Relaxed structures: MoVSe2Te2

In MoVSe2Te2, one V atom in 4 was replaced by Ga, Sb or Ta. All runs used one cell of 24 atoms, in which the atoms and the lattice relaxed.

MoVSe2Te2 (P-6m2), spin-polarized, relaxed in r2SCAN+D3(BJ) (VASP):
{"group": "P-6m2", "cell": {"a": 3.449, "c": 13.293}, "sites": [["Mo", "1a", 0, 0, 0], ["Se", "2g", 0, 0, 0.3835], ["Te", "2h", "1/3", "2/3", 0.1377], ["V", "1d", "1/3", "2/3", 0.5]]}

MoVSe2Te2 (P-6m2), spin-polarized, relaxed in rev-vdW-DF2 (VASP):
{"group": "P-6m2", "cell": {"a": 3.44, "c": 13.094}, "sites": [["Mo", "1a", 0, 0, 0], ["Se", "2g", 0, 0, 0.3814], ["Te", "2h", "1/3", "2/3", 0.1414], ["V", "1d", "1/3", "2/3", 0.5]]}

Ga substituting for V in MoVSe2Te2 (P-6m2), 1 in 4, spin-polarized, relaxed in r2SCAN+D3(BJ) (VASP):
{"group": "P-6m2", "cell": {"a": 7.002, "c": 12.909}, "sites": [["Ga", "1b", 0, 0, 0.5], ["Mo", "1c", "1/3", "2/3", 0], ["Mo", "3j", 0.3339, 0.167, 0], ["Se", "2h", "1/3", "2/3", 0.3832], ["Se", "6n", 0.3451, 0.1725, 0.3791], ["Te", "2g", 0, 0, 0.1395], ["Te", "6n", 0.0004, 0.5002, 0.1399], ["V", "3k", 0.5017, 0.0034, 0.5]]}

Ga substituting for V in MoVSe2Te2 (P-6m2), 1 in 4, spin-polarized, relaxed in rev-vdW-DF2 (VASP):
{"group": "P-6m2", "cell": {"a": 6.994, "c": 12.923}, "sites": [["Ga", "1b", 0, 0, 0.5], ["Mo", "1c", "1/3", "2/3", 0], ["Mo", "3j", 0.3338, 0.1669, 0], ["Se", "2h", "1/3", "2/3", 0.382], ["Se", "6n", 0.348, 0.174, 0.3776], ["Te", "2g", 0, 0, 0.1412], ["Te", "6n", 0.0005, 0.5002, 0.1414], ["V", "3k", 0.5018, 0.0037, 0.5]]}

Sb substituting for V in MoVSe2Te2 (P-6m2), 1 in 4, spin-polarized, relaxed in r2SCAN+D3(BJ) (VASP):
{"group": "P-6m2", "cell": {"a": 7.05, "c": 13.106}, "sites": [["Mo", "1c", "1/3", "2/3", 0], ["Mo", "3j", 0.3336, 0.1668, 0], ["Sb", "1b", 0, 0, 0.5], ["Se", "2h", "1/3", "2/3", 0.3852], ["Se", "6n", 0.3566, 0.1783, 0.3768], ["Te", "2g", 0, 0, 0.1372], ["Te", "6n", 0.0006, 0.5003, 0.1371], ["V", "3k", 0.5027, 0.0054, 0.5]]}

Sb substituting for V in MoVSe2Te2 (P-6m2), 1 in 4, spin-polarized, relaxed in rev-vdW-DF2 (VASP):
{"group": "P-6m2", "cell": {"a": 7.069, "c": 12.98}, "sites": [["Mo", "1c", "1/3", "2/3", 0], ["Mo", "3j", 0.3335, 0.1668, 0], ["Sb", "1b", 0, 0, 0.5], ["Se", "2h", "1/3", "2/3", 0.3842], ["Se", "6n", 0.3626, 0.1813, 0.375], ["Te", "2g", 0, 0, 0.1398], ["Te", "6n", 0.0008, 0.5004, 0.1396], ["V", "3k", 0.504, 0.008, 0.5]]}

Ta substituting for V in MoVSe2Te2 (P-6m2), 1 in 4, spin-polarized, relaxed in r2SCAN+D3(BJ) (VASP):
{"group": "P-6m2", "cell": {"a": 6.924, "c": 13.44}, "sites": [["Mo", "1c", "1/3", "2/3", 0], ["Mo", "3j", 0.3333, 0.1667, 0], ["Se", "2h", "1/3", "2/3", 0.3848], ["Se", "6n", 0.3384, 0.1692, 0.3815], ["Ta", "1b", 0, 0, 0.5], ["Te", "2g", 0, 0, 0.1359], ["Te", "6n", 0.0001, 0.5001, 0.1358], ["V", "3k", 0.0006, 0.5003, 0.5]]}

Ta substituting for V in MoVSe2Te2 (P-6m2), 1 in 4, spin-polarized, relaxed in rev-vdW-DF2 (VASP):
{"group": "P-6m2", "cell": {"a": 6.907, "c": 13.242}, "sites": [["Mo", "1c", "1/3", "2/3", 0], ["Mo", "3j", 0.3332, 0.1666, 0], ["Se", "2h", "1/3", "2/3", 0.383], ["Se", "6n", 0.3408, 0.1704, 0.3792], ["Ta", "1b", 0, 0, 0.5], ["Te", "2g", 0, 0, 0.1396], ["Te", "6n", 0.0002, 0.5001, 0.1394], ["V", "3k", 0.5004, 0.0008, 0.5]]}
